Relaxed structures: Ni3Pd

In Ni3Pd, every Ni atom was replaced by Ir, Pt or Au. Each began in the structure of Ni3Pd, and the atoms and the lattice relaxed within its symmetry.

Ir3Pd (Pm-3m), held on the lattice of Ni3Pd, relaxed in PBEsol:
{"group": "Pm-3m", "cell": {"a": 3.587}, "sites": [["Ir", "3d", 0, 0, 0.5], ["Pd", "1b", 0.5, 0.5, 0.5]]}
